Relaxed structures: Mg3RhAl3Si2

One point defect at a time was put into Mg3RhAl3Si2: Si-on-Mg antisite; Mg-on-Al antisite. The perfect cell has 54 atoms. Its lattice was held, and the atoms relaxed.

Mg3RhAl3Si2 (P31m), relaxed in r2SCAN:
{"group": "P31m", "cell": {"a": 6.66, "c": 3.97}, "sites": [["Al", "3c", 0, 0.7546, 0.5002], ["Mg", "3c", 0, 0.4053, 0.9999], ["Rh", "1a", 0, 0, 0.0001], ["Si", "2b", "1/3", "2/3", 0.4998]]}

Mg3RhAl3Si2 (P31m), relaxed in PBEsol:
{"group": "P31m", "cell": {"a": 6.697, "c": 3.907}, "sites": [["Al", "3c", 0, 0.246, 0.4998], ["Mg", "3c", 0, 0.5964, 0.0001], ["Rh", "1a", 0, 0, 0.9998], ["Si", "2b", "1/3", "2/3", 0.5003]]}

A neutral Si-on-Mg antisite in Mg3RhAl3Si2 (P31m), 54-atom cell, relaxed in r2SCAN:
54
Lattice="-3.3299 -5.7676 7.9409 6.6598 0 7.9409 -3.3299 5.7676 7.9409" pbc="T T T"
Al -0.801 1.388 1.931
Rh 0.006 -0.011 3.981
Al -0.815 1.411 5.941
Al -0.839 -1.42 5.99
Al 1.649 0.017 5.99
Mg -1.942 -3.488 7.944
Mg 1.345 -2.329 7.947
Mg 3.991 -0.062 7.944
Rh -0.007 0.012 7.938
Mg -2.682 0.055 7.936
Mg 1.294 2.351 7.936
Mg -1.964 3.401 7.933
Rh -3.306 5.726 7.937
Si -3.407 -1.942 9.79
Si 3.385 1.979 9.79
Si 0 -3.847 9.945
Si 3.331 -1.924 9.945
Al -0.838 -1.419 9.89
Al 1.648 0.016 9.89
Al -0.819 1.418 9.927
Si -3.33 1.922 9.941
Si 0 3.845 9.941
Al -4.137 4.336 9.933
Al -1.686 5.751 9.933
Mg -1.987 -3.435 11.894
Mg 1.356 -2.348 11.928
Mg -2.699 0 11.894
Rh 0.002 -0.004 11.894
Mg 3.968 0.004 11.894
Mg 1.35 2.337 11.894
Mg -1.978 3.426 11.931
Si -3.326 -1.929 13.859
Al -0.826 -1.412 13.869
Al -5.01 -0.013 13.886
Al 1.636 0.009 13.869
Al -0.813 1.408 13.9
Si -3.323 1.915 13.909
Si 3.333 1.916 13.859
Si 0.003 3.836 13.909
Al 2.516 4.333 13.886
Al 2.521 -4.366 13.963
Si 0.045 -3.793 14.021
Si 3.263 -1.936 14.021
Si 1.234 -2.137 15.889
Rh 0.039 -0.068 15.885
Mg -2.695 -0.007 15.882
Mg 1.354 2.33 15.882
Al -0.839 -1.407 17.898
Al 1.638 0.023 17.898
Al -0.814 1.41 17.867
Mg 1.355 -2.347 19.82
Mg -2.704 0.018 19.887
Rh -0.002 0.003 19.862
Mg 1.337 2.35 19.887

A neutral Si-on-Mg antisite in Mg3RhAl3Si2 (P31m), 54-atom cell, relaxed in PBEsol:
54
Lattice="-3.3485 -5.7998 7.8145 6.6971 0 7.8145 -3.3485 5.7998 7.8145" pbc="T T T"
Al -0.811 1.404 1.901
Al -0.815 -1.444 1.964
Al 1.658 -0.016 1.964
Rh 0.004 -0.006 3.917
Al -0.823 1.425 5.845
Al -0.846 -1.43 5.893
Al 1.661 0.017 5.893
Mg -1.95 -3.521 7.818
Mg 1.347 -2.333 7.818
Mg 4.024 -0.072 7.818
Rh -0.008 0.014 7.811
Mg -2.69 0.067 7.812
Mg 1.287 2.363 7.812
Mg -1.983 3.435 7.809
Rh -3.326 5.762 7.814
Si -3.429 -1.951 9.623
Si 3.404 1.994 9.623
Al -0.844 -1.431 9.731
Al 1.662 0.015 9.731
Si 0.004 -3.87 9.786
Si 3.349 -1.939 9.786
Al -0.826 1.43 9.771
Si -3.35 1.936 9.789
Si -0.002 3.87 9.789
Mg -2.003 -3.461 11.704
Mg 1.36 -2.355 11.74
Mg -2.7 -0.006 11.701
Rh 0.004 -0.008 11.703
Mg 3.999 0.005 11.704
Mg 1.356 2.335 11.701
Mg -1.998 3.46 11.743
Si -3.348 -1.937 13.635
Al -0.833 -1.426 13.648
Al 1.652 0.009 13.648
Si 3.352 1.931 13.635
Al 2.531 -4.384 13.745
Al -5.036 -0.012 13.663
Al -0.816 1.413 13.676
Si -3.34 1.923 13.682
Si 0.004 3.854 13.682
Al 2.528 4.355 13.663
Si 0.047 -3.811 13.816
Si 3.277 -1.946 13.816
Si 1.249 -2.163 15.634
Rh 0.043 -0.075 15.63
Mg -2.695 -0.013 15.628
Mg 1.359 2.327 15.628
Al -0.847 -1.419 17.614
Al 1.652 0.024 17.614
Al -0.818 1.417 17.574
Mg 1.356 -2.348 19.501
Rh -0.004 0.008 19.547
Mg -2.706 0.027 19.574
Mg 1.33 2.357 19.574

A neutral Mg-on-Al antisite in Mg3RhAl3Si2 (P31m), 54-atom cell, relaxed in r2SCAN:
54
Lattice="-3.3299 -5.7676 7.9409 6.6598 0 7.9409 -3.3299 5.7676 7.9409" pbc="T T T"
Al -0.797 -1.421 1.986
Al 1.63 -0.02 1.986
Mg -0.82 1.42 1.983
Rh 0.037 -0.064 4.029
Al -0.816 1.413 5.923
Al -0.826 -1.425 5.981
Al 1.647 0.003 5.981
Mg -1.971 -3.447 7.939
Mg 1.347 -2.334 7.947
Mg -2.703 0.02 7.939
Rh -0.008 0.013 7.93
Mg 3.971 -0.016 7.939
Mg 1.335 2.351 7.939
Mg -1.955 3.385 7.926
Rh -3.288 5.695 7.878
Si -0.005 -3.843 9.928
Si -3.304 -1.858 9.922
Si 3.331 -1.918 9.928
Al -0.805 -1.399 9.92
Al 1.614 -0.003 9.92
Al -0.82 1.421 9.928
Si -3.329 1.94 9.93
Si 3.261 1.933 9.922
Si -0.016 3.853 9.93
Mg -1.96 -3.44 11.913
Mg 1.35 -2.339 11.914
Mg -2.692 0.017 11.908
Rh -0.002 0.003 11.921
Mg 3.959 -0.022 11.913
Mg 1.332 2.34 11.908
Mg -1.961 3.397 11.925
Al 2.517 -4.36 13.915
Si 0.006 -3.844 13.907
Si -3.324 -1.921 13.882
Si 3.326 -1.927 13.907
Al -0.814 -1.413 13.903
Al -5.012 -0.002 13.863
Al 1.631 -0.002 13.903
Al -0.818 1.416 13.908
Si -3.327 1.923 13.903
Si 3.326 1.918 13.882
Si -0.001 3.843 13.903
Al 2.507 4.339 13.863
Mg 1.337 -2.316 15.897
Mg -2.713 0 15.885
Rh -0.007 0.011 15.888
Mg 1.356 2.35 15.885
Al -0.837 -1.403 17.87
Al 1.633 0.023 17.87
Al -0.82 1.421 17.868
Mg 1.34 -2.321 19.829
Rh -0.007 0.011 19.849
Mg -2.712 0.01 19.856
Mg 1.348 2.354 19.856

A neutral Mg-on-Al antisite in Mg3RhAl3Si2 (P31m), 54-atom cell, relaxed in PBEsol:
54
Lattice="-3.3485 -5.7998 7.8145 6.6971 0 7.8145 -3.3485 5.7998 7.8145" pbc="T T T"
Al -0.801 -1.427 1.954
Al 1.636 -0.02 1.954
Mg -0.831 1.439 1.952
Rh 0.036 -0.063 3.965
Al -0.822 1.424 5.831
Al -0.832 -1.44 5.887
Al 1.663 0 5.887
Mg -1.991 -3.477 7.815
Mg 1.35 -2.339 7.82
Mg -2.705 0.021 7.812
Rh -0.006 0.011 7.804
Mg 4.007 -0.014 7.815
Mg 1.334 2.353 7.812
Mg -1.975 3.421 7.798
Rh -3.308 5.73 7.754
Si -0.005 -3.867 9.77
Si -3.323 -1.867 9.765
Si 3.352 -1.929 9.77
Al -0.812 -1.414 9.762
Al 1.63 -0.004 9.762
Al -0.825 1.429 9.769
Si 3.278 1.945 9.765
Si -3.347 1.95 9.772
Si -0.015 3.873 9.772
Mg -1.979 -3.471 11.723
Mg 1.353 -2.343 11.726
Mg -2.695 0.018 11.719
Rh 0 0.001 11.73
Mg 3.995 -0.022 11.723
Mg 1.332 2.343 11.719
Mg -1.98 3.43 11.736
Al -5.036 -0.004 13.642
Al 2.522 4.359 13.642
Al 2.528 -4.379 13.693
Si 0.005 -3.865 13.689
Si -3.343 -1.934 13.657
Si 3.344 -1.937 13.689
Al -0.822 -1.425 13.68
Al 1.646 0 13.68
Al -0.824 1.427 13.685
Si -3.347 1.931 13.682
Si 3.346 1.928 13.657
Si 0.001 3.864 13.682
Mg 1.339 -2.319 15.647
Mg -2.717 -0.002 15.631
Rh -0.006 0.011 15.634
Mg 1.36 2.352 15.631
Al -0.845 -1.413 17.586
Al 1.647 0.025 17.586
Al -0.828 1.434 17.583
Mg 1.341 -2.323 19.512
Mg -2.716 0.009 19.54
Rh -0.007 0.012 19.532
Mg 1.35 2.357 19.54
